Computed properties of HgBe3S3Te (P3m1)

HgBe3S3Te was modelled from HgZn3S3Te (P3m1; itself made from ZnS by substitution) by replacing Zn by Be.

Structure relaxed by r2SCAN in the program VASP. Also run on that structure: the hybrid HSE06 (VASP). Relaxed separately: PBEsol (VASP).

Computing times, on virtual CPUs of a shared Intel Xeon server
Method | k-points | One run
r2SCAN (VASP) | 8×8×2 | not given
r2SCAN (GPAW) | 8×8×2 | 2.8 min on 2 CPUs
PBEsol (VASP) | 8×8×2 | not given
TASK (GPAW) | 8×8×2 | 85 s on 2 CPUs
HSE06 (VASP) | 4×4×1 | not given
HSEsol (VASP) | 4×4×1 | not given
One run is the wall time to compute the 8-atom cell from scratch, at fixed geometry with those k-points, plus any analysis of its bands, orbitals and charges, which differs between methods.

Spin-orbit coupling is left out of the properties listed below, though the crystal holds Hg and Te. The formation energy's elemental references include the S8 molecule.

The crystal is trigonal (P3m1). Its primitive cell in extended XYZ format, in Å:
8
Lattice="3.744 0 0 -1.872 3.2424 0 0 0 12.6059" pbc="T T T"
S 1.872 1.081 5.221
S 0 2.162 9.007
S 1.872 1.081 11.743
Be 0 2.162 12.377
Be 1.872 1.081 3.161
Be 1.872 1.081 9.646
Te 0 2.162 2.204
Hg 0 2.162 6.52

Hg has 4 S at 2.49 to 2.52 Å.

At 0 K, the machine-learned potential PET-MAD-S 1.6+D3(BJ) finds no imaginary vibration in a supercell of 32 atoms.

Property | r2SCAN | HSE06 | PBEsol
Band gap (eV) | 0.80 | 1.33 | 0.47
Formation energy (eV/atom) | −0.631 | n/a | −0.541
Volume per atom (Å³) | 19.13 | n/a | 18.68
Harmonic-mean electron mass (m_e) | 0.300 | n/a | 0.243
Harmonic-mean hole mass (m_e) | 0.36 | n/a | 0.33

In r2SCAN the gap is direct; the valence edge is mainly Te p; the conduction edge is mainly Hg s, S p and S s. TASK in the program GPAW disagrees on the harmonic-mean electron mass, giving 0.394 m_e.